Relaxed structures: InGaAsSb

One point defect at a time was put into InGaAsSb: Sb-on-As antisite; In vacancy; Ga-on-Sb antisite. The perfect cell has 28 atoms. Its lattice was held, and the atoms relaxed.

A neutral Sb-on-As antisite in InGaAsSb (R3m), 28-atom cell, relaxed in PBEsol (VASP):
{"group": "R3", "cell": {"a": 11.418, "c": 21.127}, "sites": [["As", "9b", 0.0454, 0.2352, 0.3327], ["As", "9b", 0.1432, 0.7112, 0.6644], ["Ga", "3a", 0, 0, 0.7878], ["Ga", "9b", 0.0488, 0.2384, 0.4482], ["Ga", "9b", 0.1436, 0.7143, 0.7798], ["In", "3a", 0, 0, 0.29], ["In", "9b", 0.0451, 0.2386, 0.957], ["In", "9b", 0.1336, 0.7174, 0.2882], ["Sb", "3a", 0, 0, 0.1564], ["Sb", "3a", 0, 0, 0.6649], ["Sb", "9b", 0.0486, 0.2408, 0.8243], ["Sb", "9b", 0.142, 0.7156, 0.1556]]}

A neutral In vacancy in InGaAsSb (R3m), 28-atom cell, spin-polarized, relaxed in PBEsol (VASP):
{"group": "R3", "cell": {"a": 11.418, "c": 21.127}, "sites": [["As", "3a", 0, 0, 0.3788], ["As", "9b", 0.0388, 0.2049, 0.0401], ["As", "9b", 0.1427, 0.7139, 0.3801], ["Ga", "3a", 0, 0, 0.4941], ["Ga", "9b", 0.0466, 0.236, 0.155], ["Ga", "9b", 0.1483, 0.7111, 0.4966], ["In", "9b", 0.0482, 0.247, 0.6731], ["In", "9b", 0.1446, 0.7263, 0.0077], ["Sb", "3a", 0, 0, 0.8865], ["Sb", "9b", 0.0467, 0.2397, 0.5377], ["Sb", "9b", 0.1434, 0.7133, 0.8718]]}

A neutral Ga-on-Sb antisite in InGaAsSb (R3m), 28-atom cell, relaxed in PBEsol (VASP):
{"group": "R3", "cell": {"a": 11.418, "c": 21.127}, "sites": [["As", "3a", 0, 0, 0.3795], ["As", "9b", 0.0465, 0.2345, 0.0467], ["As", "9b", 0.1424, 0.7143, 0.3796], ["Ga", "3a", 0, 0, 0.4952], ["Ga", "3a", 0, 0, 0.8726], ["Ga", "9b", 0.0494, 0.2402, 0.1625], ["Ga", "9b", 0.1552, 0.7098, 0.4956], ["In", "3a", 0, 0, 0.9961], ["In", "9b", 0.0474, 0.2388, 0.6715], ["In", "9b", 0.1438, 0.7175, 0.0047], ["Sb", "9b", 0.0532, 0.2424, 0.5375], ["Sb", "9b", 0.1421, 0.717, 0.8708]]}
